Crystal record: TiMo2CrN4 (P3m1)

TiMo2CrN4 was modelled from HfMo2CrN4 (P3m1; itself made from MoN by substitution) by replacing Hf by Ti.

How was it computed?
The geometry is from r2SCAN (VASP, 520 eV cutoff) under symmetry constraints. Values from PBEsol (VASP) and the machine-learned potential MACE-MPA-0 follow a separate relaxation.

Computing times, on virtual CPUs of a shared Intel Xeon server
Method | k-points | One run
r2SCAN (VASP) | 14×14×3 | 2.1 min on 4 CPUs
PBEsol (VASP) | 14×14×3 | 2.8 min on 2 CPUs
HSE06 (VASP) | 8×8×2 | 25 min on 16 CPUs
MACE-MPA-0 | n/a | under 1 s on 1 CPU
One run is the wall time to compute the 8-atom cell from scratch, at fixed geometry with those k-points, plus any analysis of its bands, orbitals and charges, which differs between methods.

A machine-learned potential finds that this structure, once disturbed, distorts and gains at least 6 meV per atom. The properties listed below are for a state with no moment on Cr. Optical values are for the mean permittivity over polarisations, from direct transitions, broadened by 0.1 eV or more, and lack excitons, local fields and phonons. They have a k-mesh of their own (20×20×4), which can leave them a few per cent off. Free electrons have Gaussian fillings of 0.2 eV here, and an assumed damping of 0.1 eV. In tests on known metals, the reflectance of orange or red light was typically 5 points off, but up to 30 in coloured ones such as copper and gold. In tests on known crystals, the index and extinction at 193 nm were typically 0.1 off, and at times 0.6. The density of states is a broadened average over interpolated bands, and can be 20% or more from the value at the Fermi level itself.

What does the calculation predict?
Formation energy (eV/atom): r2SCAN gives −0.797, PBEsol gives −0.910, MACE-MPA-0 gives −0.690
Volume per atom (Å³): r2SCAN gives 9.47, PBEsol gives 9.24, MACE-MPA-0 gives 9.60
Reflectance at 589 nm (%): r2SCAN gives 65.7, PBEsol gives 64.4
Refractive index at 589 nm: r2SCAN gives 2.43, PBEsol gives 2.55
Extinction coefficient at 193 nm: r2SCAN gives 1.72, PBEsol gives 1.87
Bulk modulus (GPa): MACE-MPA-0 gives 350
Density of states at E_F (states/eV per atom): r2SCAN gives 0.46, PBEsol gives 0.47

It has no band gap in r2SCAN, and the states at the Fermi level are mainly Cr d and Mo d.

What is known of its stability?
At 0 K, MACE-MPA-0 finds no imaginary vibration in a supercell of 32 atoms.

Where are the atoms?
The crystal is trigonal (P3m1). Its primitive cell in extended XYZ format, in Å:
8
Lattice="2.833 0 0 -1.4165 2.4535 0 0 0 10.8962" pbc="T T T"
N 1.417 0.818 1.485
N 0 1.636 4.143
N 1.417 0.818 6.646
N 0 1.636 9.494
Cr 0 0 5.431
Mo 0 0 0.041
Mo 0 0 8.075
Ti 0 0 2.822